Relaxed structures: Hf2SnS3Se3

Biaxial strain was applied to Hf2SnS3Se3 in the (0001) plane. Positive strain is tensile. The atoms and the rest of the lattice relaxed, so that the only stress is the imposed one.

Hf2SnS3Se3 (P3m1), relaxed in LDA (GPAW):
{"group": "P3m1", "cell": {"a": 3.634, "c": 17.498}, "sites": [["Hf", "1a", 0, 0, 0.3243], ["Hf", "1a", 0, 0, 0.6692], ["S", "1b", "1/3", "2/3", 0.0858], ["S", "1c", "2/3", "1/3", 0.2453], ["S", "1c", "2/3", "1/3", 0.9186], ["Se", "1b", "1/3", "2/3", 0.4162], ["Se", "1b", "1/3", "2/3", 0.7598], ["Se", "1c", "2/3", "1/3", 0.5785], ["Sn", "1a", 0, 0, 0.0023]]}

Hf2SnS3Se3 (P3m1), relaxed in BEEF-vdW (VASP):
{"group": "P3m1", "cell": {"a": 3.739, "c": 19.548}, "sites": [["Hf", "1a", 0, 0, 0.3239], ["Hf", "1a", 0, 0, 0.6686], ["S", "1b", "1/3", "2/3", 0.0787], ["S", "1c", "2/3", "1/3", 0.2535], ["S", "1c", "2/3", "1/3", 0.9281], ["Se", "1b", "1/3", "2/3", 0.4067], ["Se", "1b", "1/3", "2/3", 0.7501], ["Se", "1c", "2/3", "1/3", 0.5871], ["Sn", "1a", 0, 0, 0.0034]]}

Hf2SnS3Se3 (P3m1), relaxed in HSE06+D3(BJ) (VASP):
{"group": "P3m1", "cell": {"a": 3.648, "c": 17.463}, "sites": [["Hf", "1a", 0, 0, 0.3243], ["Hf", "1a", 0, 0, 0.6691], ["S", "1b", "1/3", "2/3", 0.0849], ["S", "1c", "2/3", "1/3", 0.245], ["S", "1c", "2/3", "1/3", 0.9201], ["Se", "1b", "1/3", "2/3", 0.416], ["Se", "1b", "1/3", "2/3", 0.7596], ["Se", "1c", "2/3", "1/3", 0.5785], ["Sn", "1a", 0, 0, 0.0025]]}

Hf2SnS3Se3 (P3m1), relaxed in vdW-DF-C09 (SIESTA):
{"group": "P3m1", "cell": {"a": 3.686, "c": 17.533}, "sites": [["Hf", "1a", 0, 0, 0.3235], ["Hf", "1a", 0, 0, 0.6694], ["S", "1b", "1/3", "2/3", 0.0885], ["S", "1c", "2/3", "1/3", 0.2443], ["S", "1c", "2/3", "1/3", 0.9171], ["Se", "1b", "1/3", "2/3", 0.4155], ["Se", "1b", "1/3", "2/3", 0.7602], ["Se", "1c", "2/3", "1/3", 0.5788], ["Sn", "1a", 0, 0, 0.0028]]}

Hf2SnS3Se3 (P3m1), -3% biaxial strain in the (0001) plane, relaxed in r2SCAN+D3(BJ) (our DFT code):
{"group": "P3m1", "cell": {"a": 3.59, "c": 18.441}, "sites": [["Hf", "1a", 0, 0, 0.3245], ["Hf", "1a", 0, 0, 0.6687], ["S", "1b", "1/3", "2/3", 0.0835], ["S", "1c", "2/3", "1/3", 0.2469], ["S", "1c", "2/3", "1/3", 0.9223], ["Se", "1b", "1/3", "2/3", 0.4137], ["Se", "1b", "1/3", "2/3", 0.7568], ["Se", "1c", "2/3", "1/3", 0.5807], ["Sn", "1a", 0, 0, 0.0029]]}

Hf2SnS3Se3 (P3m1), -3% biaxial strain in the (0001) plane, relaxed in rVV10 (our DFT code):
{"group": "P3m1", "cell": {"a": 3.644, "c": 18.396}, "sites": [["Hf", "1a", 0, 0, 0.3234], ["Hf", "1a", 0, 0, 0.6693], ["S", "1b", "1/3", "2/3", 0.0858], ["S", "1c", "2/3", "1/3", 0.2452], ["S", "1c", "2/3", "1/3", 0.9202], ["Se", "1b", "1/3", "2/3", 0.4146], ["Se", "1b", "1/3", "2/3", 0.7592], ["Se", "1c", "2/3", "1/3", 0.5793], ["Sn", "1a", 0, 0, 0.0031]]}

Hf2SnS3Se3 (P3m1), -3% biaxial strain in the (0001) plane, relaxed in LDA (GPAW):
{"group": "P3m1", "cell": {"a": 3.524, "c": 17.773}, "sites": [["Hf", "1a", 0, 0, 0.3248], ["Hf", "1a", 0, 0, 0.6684], ["S", "1b", "1/3", "2/3", 0.0872], ["S", "1c", "2/3", "1/3", 0.244], ["S", "1c", "2/3", "1/3", 0.918], ["Se", "1b", "1/3", "2/3", 0.418], ["Se", "1b", "1/3", "2/3", 0.7605], ["Se", "1c", "2/3", "1/3", 0.5764], ["Sn", "1a", 0, 0, 0.0027]]}

Hf2SnS3Se3 (P3m1), -3% biaxial strain in the (0001) plane, relaxed in BEEF-vdW (VASP):
{"group": "P3m1", "cell": {"a": 3.627, "c": 19.835}, "sites": [["Hf", "1a", 0, 0, 0.3243], ["Hf", "1a", 0, 0, 0.6683], ["S", "1b", "1/3", "2/3", 0.0795], ["S", "1c", "2/3", "1/3", 0.2522], ["S", "1c", "2/3", "1/3", 0.9274], ["Se", "1b", "1/3", "2/3", 0.4081], ["Se", "1b", "1/3", "2/3", 0.751], ["Se", "1c", "2/3", "1/3", 0.5856], ["Sn", "1a", 0, 0, 0.0035]]}

Hf2SnS3Se3 (P3m1), -3% biaxial strain in the (0001) plane, relaxed in HSE06+D3(BJ) (VASP):
{"group": "P3m1", "cell": {"a": 3.539, "c": 17.723}, "sites": [["Hf", "1a", 0, 0, 0.325], ["Hf", "1a", 0, 0, 0.6684], ["S", "1b", "1/3", "2/3", 0.0863], ["S", "1c", "2/3", "1/3", 0.2439], ["S", "1c", "2/3", "1/3", 0.9192], ["Se", "1b", "1/3", "2/3", 0.4178], ["Se", "1b", "1/3", "2/3", 0.7602], ["Se", "1c", "2/3", "1/3", 0.5766], ["Sn", "1a", 0, 0, 0.0028]]}

Hf2SnS3Se3 (P3m1), -3% biaxial strain in the (0001) plane, relaxed in vdW-DF-C09 (SIESTA):
{"group": "P3m1", "cell": {"a": 3.575, "c": 17.85}, "sites": [["Hf", "1a", 0, 0, 0.3239], ["Hf", "1a", 0, 0, 0.6688], ["S", "1b", "1/3", "2/3", 0.0894], ["S", "1c", "2/3", "1/3", 0.2432], ["S", "1c", "2/3", "1/3", 0.9167], ["Se", "1b", "1/3", "2/3", 0.417], ["Se", "1b", "1/3", "2/3", 0.761], ["Se", "1c", "2/3", "1/3", 0.5768], ["Sn", "1a", 0, 0, 0.0031]]}

Hf2SnS3Se3 (P3m1), -1.5% biaxial strain in the (0001) plane, relaxed in r2SCAN+D3(BJ) (our DFT code):
{"group": "P3m1", "cell": {"a": 3.646, "c": 18.31}, "sites": [["Hf", "1a", 0, 0, 0.3242], ["Hf", "1a", 0, 0, 0.669], ["S", "1b", "1/3", "2/3", 0.0829], ["S", "1c", "2/3", "1/3", 0.2474], ["S", "1c", "2/3", "1/3", 0.9227], ["Se", "1b", "1/3", "2/3", 0.4128], ["Se", "1b", "1/3", "2/3", 0.7565], ["Se", "1c", "2/3", "1/3", 0.5816], ["Sn", "1a", 0, 0, 0.0029]]}

Hf2SnS3Se3 (P3m1), -1.5% biaxial strain in the (0001) plane, relaxed in rVV10 (our DFT code):
{"group": "P3m1", "cell": {"a": 3.7, "c": 18.225}, "sites": [["Hf", "1a", 0, 0, 0.3233], ["Hf", "1a", 0, 0, 0.6695], ["S", "1b", "1/3", "2/3", 0.0853], ["S", "1c", "2/3", "1/3", 0.2458], ["S", "1c", "2/3", "1/3", 0.9203], ["Se", "1b", "1/3", "2/3", 0.414], ["Se", "1b", "1/3", "2/3", 0.7588], ["Se", "1c", "2/3", "1/3", 0.5802], ["Sn", "1a", 0, 0, 0.0028]]}

Hf2SnS3Se3 (P3m1), -1.5% biaxial strain in the (0001) plane, relaxed in LDA (GPAW):
{"group": "P3m1", "cell": {"a": 3.579, "c": 17.641}, "sites": [["Hf", "1a", 0, 0, 0.3245], ["Hf", "1a", 0, 0, 0.6688], ["S", "1b", "1/3", "2/3", 0.0865], ["S", "1c", "2/3", "1/3", 0.2446], ["S", "1c", "2/3", "1/3", 0.9183], ["Se", "1b", "1/3", "2/3", 0.4171], ["Se", "1b", "1/3", "2/3", 0.7602], ["Se", "1c", "2/3", "1/3", 0.5774], ["Sn", "1a", 0, 0, 0.0025]]}

Hf2SnS3Se3 (P3m1), -1.5% biaxial strain in the (0001) plane, relaxed in BEEF-vdW (VASP):
{"group": "P3m1", "cell": {"a": 3.683, "c": 19.695}, "sites": [["Hf", "1a", 0, 0, 0.3241], ["Hf", "1a", 0, 0, 0.6684], ["S", "1b", "1/3", "2/3", 0.0791], ["S", "1c", "2/3", "1/3", 0.2529], ["S", "1c", "2/3", "1/3", 0.9278], ["Se", "1b", "1/3", "2/3", 0.4075], ["Se", "1b", "1/3", "2/3", 0.7505], ["Se", "1c", "2/3", "1/3", 0.5863], ["Sn", "1a", 0, 0, 0.0035]]}

Hf2SnS3Se3 (P3m1), -1.5% biaxial strain in the (0001) plane, relaxed in HSE06+D3(BJ) (VASP):
{"group": "P3m1", "cell": {"a": 3.594, "c": 17.602}, "sites": [["Hf", "1a", 0, 0, 0.3248], ["Hf", "1a", 0, 0, 0.6687], ["S", "1b", "1/3", "2/3", 0.0854], ["S", "1c", "2/3", "1/3", 0.2445], ["S", "1c", "2/3", "1/3", 0.9196], ["Se", "1b", "1/3", "2/3", 0.417], ["Se", "1b", "1/3", "2/3", 0.7598], ["Se", "1c", "2/3", "1/3", 0.5776], ["Sn", "1a", 0, 0, 0.0025]]}

Hf2SnS3Se3 (P3m1), -1.5% biaxial strain in the (0001) plane, relaxed in vdW-DF-C09 (SIESTA):
{"group": "P3m1", "cell": {"a": 3.63, "c": 17.686}, "sites": [["Hf", "1a", 0, 0, 0.3238], ["Hf", "1a", 0, 0, 0.669], ["S", "1b", "1/3", "2/3", 0.089], ["S", "1c", "2/3", "1/3", 0.2438], ["S", "1c", "2/3", "1/3", 0.9169], ["Se", "1b", "1/3", "2/3", 0.4164], ["Se", "1b", "1/3", "2/3", 0.7604], ["Se", "1c", "2/3", "1/3", 0.5777], ["Sn", "1a", 0, 0, 0.003]]}

Hf2SnS3Se3 (P3m1), +1.5% biaxial strain in the (0001) plane, relaxed in r2SCAN+D3(BJ) (our DFT code):
{"group": "P3m1", "cell": {"a": 3.757, "c": 18.017}, "sites": [["Hf", "1a", 0, 0, 0.3235], ["Hf", "1a", 0, 0, 0.6695], ["S", "1b", "1/3", "2/3", 0.082], ["S", "1c", "2/3", "1/3", 0.2485], ["S", "1c", "2/3", "1/3", 0.9235], ["Se", "1b", "1/3", "2/3", 0.4111], ["Se", "1b", "1/3", "2/3", 0.7559], ["Se", "1c", "2/3", "1/3", 0.5833], ["Sn", "1a", 0, 0, 0.0028]]}

Hf2SnS3Se3 (P3m1), +1.5% biaxial strain in the (0001) plane, relaxed in rVV10 (our DFT code):
{"group": "P3m1", "cell": {"a": 3.813, "c": 17.876}, "sites": [["Hf", "1a", 0, 0, 0.3227], ["Hf", "1a", 0, 0, 0.67], ["S", "1b", "1/3", "2/3", 0.0846], ["S", "1c", "2/3", "1/3", 0.2468], ["S", "1c", "2/3", "1/3", 0.9206], ["Se", "1b", "1/3", "2/3", 0.4126], ["Se", "1b", "1/3", "2/3", 0.7584], ["Se", "1c", "2/3", "1/3", 0.5817], ["Sn", "1a", 0, 0, 0.0026]]}

Hf2SnS3Se3 (P3m1), +1.5% biaxial strain in the (0001) plane, relaxed in LDA (GPAW):
{"group": "P3m1", "cell": {"a": 3.688, "c": 17.341}, "sites": [["Hf", "1a", 0, 0, 0.3239], ["Hf", "1a", 0, 0, 0.6697], ["S", "1b", "1/3", "2/3", 0.0851], ["S", "1c", "2/3", "1/3", 0.2458], ["S", "1c", "2/3", "1/3", 0.9186], ["Se", "1b", "1/3", "2/3", 0.4154], ["Se", "1b", "1/3", "2/3", 0.7597], ["Se", "1c", "2/3", "1/3", 0.5798], ["Sn", "1a", 0, 0, 0.0019]]}

Hf2SnS3Se3 (P3m1), +1.5% biaxial strain in the (0001) plane, relaxed in BEEF-vdW (VASP):
{"group": "P3m1", "cell": {"a": 3.795, "c": 19.39}, "sites": [["Hf", "1a", 0, 0, 0.3236], ["Hf", "1a", 0, 0, 0.6688], ["S", "1b", "1/3", "2/3", 0.0783], ["S", "1c", "2/3", "1/3", 0.2541], ["S", "1c", "2/3", "1/3", 0.9284], ["Se", "1b", "1/3", "2/3", 0.4059], ["Se", "1b", "1/3", "2/3", 0.7497], ["Se", "1c", "2/3", "1/3", 0.5878], ["Sn", "1a", 0, 0, 0.0034]]}

Hf2SnS3Se3 (P3m1), +1.5% biaxial strain in the (0001) plane, relaxed in HSE06+D3(BJ) (VASP):
{"group": "P3m1", "cell": {"a": 3.703, "c": 17.329}, "sites": [["Hf", "1a", 0, 0, 0.324], ["Hf", "1a", 0, 0, 0.6693], ["S", "1b", "1/3", "2/3", 0.0843], ["S", "1c", "2/3", "1/3", 0.2456], ["S", "1c", "2/3", "1/3", 0.9206], ["Se", "1b", "1/3", "2/3", 0.4151], ["Se", "1b", "1/3", "2/3", 0.7592], ["Se", "1c", "2/3", "1/3", 0.5794], ["Sn", "1a", 0, 0, 0.0025]]}

Hf2SnS3Se3 (P3m1), +1.5% biaxial strain in the (0001) plane, relaxed in vdW-DF-C09 (SIESTA):
{"group": "P3m1", "cell": {"a": 3.741, "c": 17.372}, "sites": [["Hf", "1a", 0, 0, 0.323], ["Hf", "1a", 0, 0, 0.6698], ["S", "1b", "1/3", "2/3", 0.0882], ["S", "1c", "2/3", "1/3", 0.2447], ["S", "1c", "2/3", "1/3", 0.9174], ["Se", "1b", "1/3", "2/3", 0.4144], ["Se", "1b", "1/3", "2/3", 0.76], ["Se", "1c", "2/3", "1/3", 0.5797], ["Sn", "1a", 0, 0, 0.0028]]}

Hf2SnS3Se3 (P3m1), +3% biaxial strain in the (0001) plane, relaxed in r2SCAN+D3(BJ) (our DFT code):
{"group": "P3m1", "cell": {"a": 3.812, "c": 17.857}, "sites": [["Hf", "1a", 0, 0, 0.3231], ["Hf", "1a", 0, 0, 0.6699], ["S", "1b", "1/3", "2/3", 0.0815], ["S", "1c", "2/3", "1/3", 0.249], ["S", "1c", "2/3", "1/3", 0.9239], ["Se", "1b", "1/3", "2/3", 0.4102], ["Se", "1b", "1/3", "2/3", 0.7556], ["Se", "1c", "2/3", "1/3", 0.5842], ["Sn", "1a", 0, 0, 0.0027]]}

Hf2SnS3Se3 (P3m1), +3% biaxial strain in the (0001) plane, relaxed in rVV10 (our DFT code):
{"group": "P3m1", "cell": {"a": 3.869, "c": 17.69}, "sites": [["Hf", "1a", 0, 0, 0.3223], ["Hf", "1a", 0, 0, 0.6703], ["S", "1b", "1/3", "2/3", 0.0844], ["S", "1c", "2/3", "1/3", 0.2472], ["S", "1c", "2/3", "1/3", 0.9207], ["Se", "1b", "1/3", "2/3", 0.4118], ["Se", "1b", "1/3", "2/3", 0.7583], ["Se", "1c", "2/3", "1/3", 0.5825], ["Sn", "1a", 0, 0, 0.0026]]}

Hf2SnS3Se3 (P3m1), +3% biaxial strain in the (0001) plane, relaxed in LDA (GPAW):
{"group": "P3m1", "cell": {"a": 3.742, "c": 17.182}, "sites": [["Hf", "1a", 0, 0, 0.3234], ["Hf", "1a", 0, 0, 0.6701], ["S", "1b", "1/3", "2/3", 0.0846], ["S", "1c", "2/3", "1/3", 0.2463], ["S", "1c", "2/3", "1/3", 0.919], ["Se", "1b", "1/3", "2/3", 0.4143], ["Se", "1b", "1/3", "2/3", 0.7596], ["Se", "1c", "2/3", "1/3", 0.5809], ["Sn", "1a", 0, 0, 0.0018]]}

Hf2SnS3Se3 (P3m1), +3% biaxial strain in the (0001) plane, relaxed in BEEF-vdW (VASP):
{"group": "P3m1", "cell": {"a": 3.851, "c": 19.226}, "sites": [["Hf", "1a", 0, 0, 0.3233], ["Hf", "1a", 0, 0, 0.669], ["S", "1b", "1/3", "2/3", 0.0779], ["S", "1c", "2/3", "1/3", 0.2547], ["S", "1c", "2/3", "1/3", 0.9287], ["Se", "1b", "1/3", "2/3", 0.4051], ["Se", "1b", "1/3", "2/3", 0.7494], ["Se", "1c", "2/3", "1/3", 0.5887], ["Sn", "1a", 0, 0, 0.0033]]}

Hf2SnS3Se3 (P3m1), +3% biaxial strain in the (0001) plane, relaxed in HSE06+D3(BJ) (VASP):
{"group": "P3m1", "cell": {"a": 3.758, "c": 17.185}, "sites": [["Hf", "1a", 0, 0, 0.3236], ["Hf", "1a", 0, 0, 0.6696], ["S", "1b", "1/3", "2/3", 0.0838], ["S", "1c", "2/3", "1/3", 0.2461], ["S", "1c", "2/3", "1/3", 0.9211], ["Se", "1b", "1/3", "2/3", 0.4141], ["Se", "1b", "1/3", "2/3", 0.7589], ["Se", "1c", "2/3", "1/3", 0.5804], ["Sn", "1a", 0, 0, 0.0024]]}

Hf2SnS3Se3 (P3m1), +3% biaxial strain in the (0001) plane, relaxed in vdW-DF-C09 (SIESTA):
{"group": "P3m1", "cell": {"a": 3.796, "c": 17.193}, "sites": [["Hf", "1a", 0, 0, 0.3225], ["Hf", "1a", 0, 0, 0.67], ["S", "1b", "1/3", "2/3", 0.088], ["S", "1c", "2/3", "1/3", 0.2451], ["S", "1c", "2/3", "1/3", 0.9176], ["Se", "1b", "1/3", "2/3", 0.4135], ["Se", "1b", "1/3", "2/3", 0.7599], ["Se", "1c", "2/3", "1/3", 0.5805], ["Sn", "1a", 0, 0, 0.0028]]}

Hf2SnS3Se3 (P3m1), +3% biaxial strain in the (0001) plane, other dimensions held, relaxed in r2SCAN+D3(BJ) (our DFT code):
{"group": "P3m1", "cell": {"a": 3.812, "c": 18.169}, "sites": [["Hf", "1a", 0, 0, 0.3235], ["Hf", "1a", 0, 0, 0.6696], ["S", "1b", "1/3", "2/3", 0.0803], ["S", "1c", "2/3", "1/3", 0.2505], ["S", "1c", "2/3", "1/3", 0.925], ["Se", "1b", "1/3", "2/3", 0.4092], ["Se", "1b", "1/3", "2/3", 0.754], ["Se", "1c", "2/3", "1/3", 0.5853], ["Sn", "1a", 0, 0, 0.0026]]}

Hf2SnS3Se3 (P3m1), +3% biaxial strain in the (0001) plane, other dimensions held, relaxed in rVV10 (our DFT code):
{"group": "P3m1", "cell": {"a": 3.869, "c": 18.055}, "sites": [["Hf", "1a", 0, 0, 0.3227], ["Hf", "1a", 0, 0, 0.6701], ["S", "1b", "1/3", "2/3", 0.0828], ["S", "1c", "2/3", "1/3", 0.249], ["S", "1c", "2/3", "1/3", 0.9219], ["Se", "1b", "1/3", "2/3", 0.4107], ["Se", "1b", "1/3", "2/3", 0.7565], ["Se", "1c", "2/3", "1/3", 0.5839], ["Sn", "1a", 0, 0, 0.0024]]}

Hf2SnS3Se3 (P3m1), +3% biaxial strain in the (0001) plane, other dimensions held, relaxed in LDA (GPAW):
{"group": "P3m1", "cell": {"a": 3.742, "c": 17.496}, "sites": [["Hf", "1a", 0, 0, 0.3241], ["Hf", "1a", 0, 0, 0.6699], ["S", "1b", "1/3", "2/3", 0.0829], ["S", "1c", "2/3", "1/3", 0.2482], ["S", "1c", "2/3", "1/3", 0.9199], ["Se", "1b", "1/3", "2/3", 0.4136], ["Se", "1b", "1/3", "2/3", 0.7578], ["Se", "1c", "2/3", "1/3", 0.5821], ["Sn", "1a", 0, 0, 0.0015]]}

Hf2SnS3Se3 (P3m1), +3% biaxial strain in the (0001) plane, other dimensions held, relaxed in BEEF-vdW (VASP):
{"group": "P3m1", "cell": {"a": 3.851, "c": 19.548}, "sites": [["Hf", "1a", 0, 0, 0.3234], ["Hf", "1a", 0, 0, 0.6687], ["S", "1b", "1/3", "2/3", 0.077], ["S", "1c", "2/3", "1/3", 0.2559], ["S", "1c", "2/3", "1/3", 0.93], ["Se", "1b", "1/3", "2/3", 0.404], ["Se", "1b", "1/3", "2/3", 0.7478], ["Se", "1c", "2/3", "1/3", 0.5896], ["Sn", "1a", 0, 0, 0.0035]]}

Hf2SnS3Se3 (P3m1), +3% biaxial strain in the (0001) plane, other dimensions held, relaxed in HSE06+D3(BJ) (VASP):
{"group": "P3m1", "cell": {"a": 3.758, "c": 17.467}, "sites": [["Hf", "1a", 0, 0, 0.3242], ["Hf", "1a", 0, 0, 0.6692], ["S", "1b", "1/3", "2/3", 0.0825], ["S", "1c", "2/3", "1/3", 0.2477], ["S", "1c", "2/3", "1/3", 0.922], ["Se", "1b", "1/3", "2/3", 0.4135], ["Se", "1b", "1/3", "2/3", 0.7573], ["Se", "1c", "2/3", "1/3", 0.5812], ["Sn", "1a", 0, 0, 0.0023]]}

Hf2SnS3Se3 (P3m1), +3% biaxial strain in the (0001) plane, other dimensions held, relaxed in vdW-DF-C09 (SIESTA):
{"group": "P3m1", "cell": {"a": 3.796, "c": 17.535}, "sites": [["Hf", "1a", 0, 0, 0.3231], ["Hf", "1a", 0, 0, 0.6698], ["S", "1b", "1/3", "2/3", 0.0864], ["S", "1c", "2/3", "1/3", 0.247], ["S", "1c", "2/3", "1/3", 0.9187], ["Se", "1b", "1/3", "2/3", 0.4126], ["Se", "1b", "1/3", "2/3", 0.7581], ["Se", "1c", "2/3", "1/3", 0.5818], ["Sn", "1a", 0, 0, 0.0025]]}
